Tetragonal Be2Mg2STe3 from first principles

This crystal was modelled from Be2Zn2STe3 (P-4m2; itself made from ZnTe by substitution) by replacing Zn by Mg.

The geometry is from r2SCAN (our DFT code, 500 eV cutoff) under symmetry constraints. Single-point runs followed with the hybrid HSE06 (VASP). Values from PBEsol (VASP) and the machine-learned potential MACE-MPA-0 follow a separate relaxation.

Computing times, on virtual CPUs of a shared AMD EPYC server
Method | k-points | One run
r2SCAN (our DFT code) | 6×6×2 | 38 s on 1 CPU
PBEsol (VASP) | 6×6×2 | not given
MS0 (VASP) | 6×6×2 | not given
SCAN (VASP) | 6×6×2 | not given
HSE06 (VASP) | 4×4×1 | not given
DD-RSH-CAM (VASP) | 4×4×1 | not given
MACE-MPA-0 | n/a | under 1 s on 1 CPU
One run is the wall time to compute the 8-atom cell from scratch, at fixed geometry with those k-points, plus any analysis of its bands, orbitals and charges, which differs between methods. One run of DD-RSH-CAM (VASP) leaves out the run for its permittivity.

Spin-orbit coupling is left out of the properties listed below, though the crystal holds Te. The formation energy's elemental references include the S8 molecule.

The crystal is tetragonal (P-4m2). Its primitive cell in extended XYZ format, in Å:
8
Lattice="4.0837 0 0 0 4.0837 0 0 0 12.1341" pbc="T T T"
Be 2.042 0 5.016
Be 0 2.042 7.118
S 2.042 2.042 6.067
Mg 2.042 0 10.32
Mg 0 2.042 1.814
Te 2.042 2.042 0
Te 0 0 3.641
Te 0 0 8.493

Mg has 4 Te at 2.73 to 2.74 Å; Be has 2 S at 2.30 and 2 Te at 2.46 Å.

At 0 K, r2SCAN finds no imaginary vibration at the zone centre, though MACE-MPA-0 finds it unstable, with imaginary vibration in a supercell of 32 atoms (down to 27i cm⁻¹).

Property | r2SCAN | HSE06 | PBEsol | MACE-MPA-0
Band gap (eV) | 2.39 | 2.69 | 1.69 | n/a
Formation energy (eV/atom) | −0.773 | n/a | −0.601 | −0.621
Volume per atom (Å³) | 25.29 | n/a | 24.81 | 25.64
Mean static permittivity | 12.4 | n/a | 10.4 | n/a
Bulk modulus (GPa) | n/a | n/a | 51 | 48
Harmonic-mean electron mass (m_e) | 0.350 | n/a | 0.291 | n/a

In r2SCAN the valence edge is mainly Te p.